Computed properties of Fe2Pt3Mn3 (P-4m2)

This crystal was modelled from Fe2Pt3Ni3 (P-4m2; itself made from Ni3Fe by substitution) by replacing Ni by Mn.

How was it computed?
The geometry is from PBE (VASP, 500 eV cutoff) under symmetry constraints. Values from the machine-learned potential PET-OMat-S follow a separate relaxation.

Computing times, on virtual CPUs of a shared server
Method | k-points | One run
PBE (VASP) | 9×9×5 | 3 min on 4 CPUs
PET-OMat-S | n/a | under 1 s on 1 CPU
One run is the wall time to compute the 8-atom cell from scratch, at fixed geometry with those k-points, plus any analysis of its bands, orbitals and charges, which differs between methods.

The formation energy's elemental references include antiferromagnetic fcc Mn. Bulk Fe2Pt3Mn3 was computed with parallel spins. At its relaxed geometry under PBE, one antiparallel start ends about 175 meV per magnetic atom lower, so the moment, gap and stability given are not the ground state's.

Where are the atoms?
{"space_group": "P-4m2 (No. 115)", "abc_angstrom": [3.761, 3.761, 8.064], "angles": [90, 90, 90], "sites": [["Fe", "1a", 0, 0, 0], ["Fe", "1d", 0, 0, 0.5], ["Mn", "1b", 0.5, 0.5, 0], ["Mn", "2g", 0, 0.5, 0.2529], ["Pt", "2g", 0.5, 0, 0.245], ["Pt", "1c", 0.5, 0.5, 0.5]]}

What is known of its stability?
At 0 K, PET-OMat-S finds no imaginary vibration in a supercell of 32 atoms.

What does the calculation predict?
Method | Formation energy (eV/atom) | Spin moment per atom (μB) | Volume per atom (Å³) | Bulk modulus (GPa)
PBE | −0.100 | 2.17 | 14.25 | n/a
PET-OMat-S | −0.154 | n/a | 13.66 | 97

It has no band gap in PBE, and the states at the Fermi level are mainly Mn d, Fe d and Pt d. Local-orbital PBE in the program CP2K has no result, as it didn't converge within the allowed steps.